Relaxed structures: Mg2SiO4

Films of Mg2SiO4 with (001) faces were cut to different thicknesses. Each has the bulk's composition, and bare surfaces. Indices refer to the conventional cell of the ordered crystal (Fddd). The in-plane lattice was held at the bulk's, and all atoms relaxed.

The (001) surface of Mg2SiO4 (Fddd), 5.4 Å film, relaxed in HSE06:
14
Lattice="5.4917 0.0035 0 -2.3925 4.9432 0 0 0 17.3905" pbc="T T F"
O 4.226 0.299 6.61
O -1.127 4.647 6.61
Si 2.746 0.002 7.205
Mg 0.322 1.41 7.471
Mg 2.777 3.537 7.471
O 2.39 1.41 8.024
O 0.709 3.537 8.024
O -0.356 1.408 9.367
O 3.455 3.539 9.367
Mg 3.068 1.412 9.92
Mg 0.032 3.535 9.92
Si 0 0 10.185
O 1.48 0.298 10.78
O 1.619 4.649 10.78

The (001) surface of Mg2SiO4 (Fddd), 5.4 Å film, relaxed in PBEsol:
14
Lattice="5.4896 0 0 -2.3947 4.9398 0 0 0 17.3905" pbc="T T F"
O 4.233 0.304 6.6
O -1.138 4.635 6.6
Si 2.745 0 7.201
Mg 0.312 1.418 7.465
Mg 2.783 3.522 7.465
O 2.383 1.419 8.019
O 0.712 3.521 8.019
O -0.362 1.419 9.372
O 3.457 3.521 9.372
Mg 3.057 1.418 9.926
Mg 0.038 3.522 9.926
Si 0 0 10.19
O 1.488 0.304 10.791
O 1.607 4.635 10.791

The (001) surface of Mg2SiO4 (Fddd), 5.4 Å film, relaxed in r2SCAN:
14
Lattice="5.481 0.0033 0 -2.388 4.9335 0 0 0 17.3905" pbc="T T F"
O 4.219 0.308 6.605
O -1.126 4.629 6.605
Si 2.741 0.002 7.205
Mg 0.315 1.415 7.464
Mg 2.778 3.522 7.464
O 2.38 1.408 8.026
O 0.713 3.528 8.026
O -0.361 1.407 9.364
O 3.454 3.53 9.364
Mg 3.056 1.417 9.927
Mg 0.037 3.52 9.927
Si 0 0 10.185
O 1.478 0.306 10.785
O 1.615 4.631 10.785

The (001) surface of Mg2SiO4 (Fddd), 8.1 Å film, relaxed in HSE06:
21
Lattice="5.4917 0.0035 0 -2.3925 4.9432 0 0 0 20.0899" pbc="T T F"
O 4.203 0.297 6.606
O -1.104 4.649 6.606
Si 2.746 0.002 7.27
Mg 0.325 1.402 7.415
Mg 2.774 3.545 7.415
O 2.369 1.391 8.101
O 0.73 3.556 8.101
O -0.383 1.368 9.256
O 3.482 3.579 9.256
Si 0 0 10.045
Mg 3.049 1.534 10.045
Mg 0.05 3.413 10.045
O 1.398 0.252 10.834
O 1.702 4.695 10.834
O 2.881 2.208 11.989
O 0.218 2.738 11.989
Mg 1.12 0.904 12.675
Mg 1.98 4.043 12.675
Si -1.196 2.472 12.82
O 4.665 1.035 13.484
O -1.566 3.912 13.484

The (001) surface of Mg2SiO4 (Fddd), 8.1 Å film, relaxed in PBEsol:
21
Lattice="5.4896 0 0 -2.3947 4.9398 0 0 0 20.0899" pbc="T T F"
O 4.209 0.302 6.59
O -1.114 4.638 6.59
Si 2.745 0 7.259
Mg 0.317 1.412 7.405
Mg 2.778 3.528 7.405
O 2.363 1.4 8.091
O 0.732 3.54 8.091
O -0.388 1.379 9.256
O 3.483 3.56 9.256
Si 0 0 10.045
Mg 3.04 1.535 10.045
Mg 0.055 3.405 10.045
O 1.411 0.252 10.834
O 1.684 4.687 10.834
O 2.866 2.203 11.999
O 0.229 2.737 11.999
Mg 1.133 0.901 12.685
Mg 1.962 4.039 12.685
Si -1.197 2.47 12.831
O 4.66 1.021 13.5
O -1.565 3.919 13.5

The (001) surface of Mg2SiO4 (Fddd), 8.1 Å film, relaxed in r2SCAN:
21
Lattice="5.481 0.0033 0 -2.388 4.9335 0 0 0 20.0899" pbc="T T F"
O 4.196 0.304 6.6
O -1.103 4.632 6.6
Si 2.741 0.002 7.266
Mg 0.319 1.409 7.409
Mg 2.774 3.528 7.409
O 2.36 1.39 8.099
O 0.733 3.547 8.099
O -0.383 1.37 9.255
O 3.476 3.567 9.255
Si 0 0 10.045
Mg 3.038 1.534 10.045
Mg 0.055 3.403 10.045
O 1.4 0.253 10.835
O 1.693 4.684 10.835
O 2.872 2.207 11.991
O 0.221 2.73 11.991
Mg 1.129 0.901 12.681
Mg 1.964 4.035 12.681
Si -1.194 2.467 12.824
O 4.65 1.028 13.49
O -1.557 3.909 13.49

The (001) surface of Mg2SiO4 (Fddd), 10.8 Å film, relaxed in HSE06:
28
Lattice="5.4917 0.0035 0 -2.3925 4.9432 0 0 0 22.7894" pbc="T T F"
O 4.203 0.297 6.606
O -1.104 4.65 6.606
Si 2.746 0.002 7.264
Mg 0.325 1.39 7.43
Mg 2.774 3.557 7.43
O 2.371 1.39 8.099
O 0.729 3.556 8.099
O -0.38 1.346 9.269
O 3.479 3.601 9.269
Mg 3.063 1.532 10.012
Mg 0.037 3.414 10.012
Si 0 0 10.109
O 1.393 0.228 10.91
O 1.706 4.719 10.91
O 2.902 2.247 11.88
O 0.197 2.699 11.88
Si -1.196 2.472 12.68
Mg 1.233 0.943 12.777
Mg 1.866 4.004 12.777
O 4.675 1.129 13.52
O -1.576 3.818 13.52
O 1.925 1.085 14.69
O 1.174 3.862 14.69
Mg 3.971 1.085 15.36
Mg -0.871 3.862 15.36
Si 1.55 2.473 15.525
O 0.092 2.178 16.183
O 3.007 2.769 16.183

The (001) surface of Mg2SiO4 (Fddd), 10.8 Å film, relaxed in PBEsol:
28
Lattice="5.4896 0 0 -2.3947 4.9398 0 0 0 22.7894" pbc="T T F"
O 4.21 0.301 6.584
O -1.115 4.639 6.584
Si 2.745 0 7.247
Mg 0.316 1.401 7.413
Mg 2.778 3.539 7.413
O 2.365 1.4 8.083
O 0.73 3.54 8.083
O -0.384 1.358 9.263
O 3.479 3.582 9.263
Mg 3.051 1.531 10.008
Mg 0.043 3.409 10.008
Si 0 0 10.103
O 1.406 0.227 10.904
O 1.689 4.712 10.904
O 2.886 2.242 11.885
O 0.209 2.697 11.885
Si -1.197 2.47 12.686
Mg 1.241 0.939 12.782
Mg 1.854 4.001 12.782
O 4.676 1.112 13.526
O -1.581 3.827 13.526
O 1.927 1.07 14.706
O 1.168 3.87 14.706
Mg 3.976 1.069 15.376
Mg -0.881 3.871 15.376
Si 1.547 2.47 15.542
O 0.083 2.169 16.206
O 3.012 2.771 16.206

The (001) surface of Mg2SiO4 (Fddd), 10.8 Å film, relaxed in r2SCAN:
28
Lattice="5.481 0.0033 0 -2.388 4.9335 0 0 0 22.7894" pbc="T T F"
O 4.197 0.304 6.597
O -1.104 4.633 6.597
Si 2.741 0.002 7.257
Mg 0.318 1.398 7.42
Mg 2.775 3.539 7.42
O 2.362 1.39 8.094
O 0.731 3.547 8.094
O -0.379 1.35 9.266
O 3.472 3.587 9.266
Mg 3.049 1.532 10.012
Mg 0.044 3.405 10.012
Si 0 0 10.103
O 1.396 0.23 10.904
O 1.697 4.707 10.904
O 2.891 2.24 11.885
O 0.202 2.696 11.885
Si -1.194 2.467 12.686
Mg 1.238 0.938 12.778
Mg 1.855 3.998 12.778
O 4.666 1.12 13.524
O -1.573 3.816 13.524
O 1.925 1.08 14.695
O 1.168 3.857 14.695
Mg 3.969 1.072 15.37
Mg -0.876 3.865 15.37
Si 1.547 2.468 15.532
O 0.09 2.166 16.192
O 3.003 2.771 16.192

The (001) surface of Mg2SiO4 (Fddd), 13.5 Å film, relaxed in HSE06:
35
Lattice="5.4917 0.0035 0 -2.3925 4.9432 0 0 0 25.4888" pbc="T T F"
O 4.203 0.295 6.612
O -1.104 4.651 6.612
Si 2.746 0.002 7.273
Mg 0.326 1.392 7.432
Mg 2.773 3.555 7.432
O 2.372 1.391 8.108
O 0.727 3.556 8.108
O -0.379 1.348 9.27
O 3.478 3.599 9.27
Mg 3.072 1.539 10.024
Mg 0.028 3.408 10.024
Si 0 0 10.104
O 1.394 0.227 10.905
O 1.706 4.719 10.905
O 2.921 2.253 11.897
O 0.179 2.694 11.897
Mg 1.224 0.955 12.744
Si -1.196 2.472 12.744
Mg 1.875 3.992 12.744
O 4.695 1.141 13.592
O -1.596 3.806 13.592
O 1.953 1.12 14.584
O 1.146 3.827 14.584
Si 1.55 2.473 15.385
Mg 3.987 0.965 15.465
Mg -0.888 3.981 15.465
O 0.171 2.226 16.219
O 2.928 2.721 16.219
O 4.159 0.271 17.381
O -1.059 4.676 17.381
Mg 0.44 1.573 18.057
Mg 2.659 3.374 18.057
Si 2.746 0.002 18.216
O 2.374 1.441 18.877
O 0.725 3.506 18.877

The (001) surface of Mg2SiO4 (Fddd), 13.5 Å film, relaxed in PBEsol:
35
Lattice="5.4896 0 0 -2.3947 4.9398 0 0 0 25.4888" pbc="T T F"
O 4.209 0.299 6.584
O -1.114 4.64 6.584
Si 2.745 0 7.25
Mg 0.318 1.402 7.409
Mg 2.777 3.538 7.409
O 2.366 1.4 8.086
O 0.729 3.54 8.086
O -0.384 1.359 9.258
O 3.479 3.581 9.258
Mg 3.06 1.537 10.014
Mg 0.035 3.402 10.014
Si 0 0 10.091
O 1.406 0.228 10.893
O 1.689 4.712 10.893
O 2.905 2.247 11.896
O 0.189 2.693 11.896
Mg 1.23 0.949 12.744
Si -1.197 2.47 12.744
Mg 1.865 3.991 12.744
O 4.696 1.125 13.593
O -1.601 3.815 13.593
O 1.956 1.105 14.595
O 1.139 3.835 14.595
Si 1.547 2.47 15.397
Mg 3.991 0.954 15.475
Mg -0.896 3.986 15.475
O 0.157 2.222 16.231
O 2.938 2.717 16.231
O 4.17 0.27 17.403
O -1.075 4.67 17.403
Mg 0.424 1.572 18.08
Mg 2.671 3.367 18.08
Si 2.745 0 18.239
O 2.375 1.448 18.905
O 0.719 3.491 18.905

The (001) surface of Mg2SiO4 (Fddd), 13.5 Å film, relaxed in r2SCAN:
35
Lattice="5.481 0.0033 0 -2.388 4.9335 0 0 0 25.4888" pbc="T T F"
O 4.197 0.303 6.6
O -1.103 4.634 6.6
Si 2.741 0.002 7.263
Mg 0.319 1.399 7.419
Mg 2.774 3.537 7.419
O 2.363 1.39 8.099
O 0.73 3.547 8.099
O -0.379 1.351 9.264
O 3.472 3.585 9.264
Mg 3.057 1.538 10.02
Mg 0.036 3.399 10.02
Si 0 0 10.095
O 1.396 0.23 10.897
O 1.697 4.707 10.897
O 2.909 2.245 11.899
O 0.184 2.692 11.899
Mg 1.229 0.948 12.744
Si -1.194 2.467 12.744
Mg 1.864 3.988 12.744
O 4.685 1.132 13.59
O -1.592 3.805 13.59
O 1.949 1.112 14.592
O 1.144 3.825 14.592
Si 1.547 2.468 15.393
Mg 3.985 0.956 15.469
Mg -0.892 3.98 15.469
O 0.165 2.22 16.225
O 2.928 2.717 16.225
O 4.155 0.267 17.389
O -1.062 4.669 17.389
Mg 0.427 1.57 18.07
Mg 2.666 3.366 18.07
Si 2.741 0.002 18.226
O 2.377 1.443 18.889
O 0.716 3.493 18.889
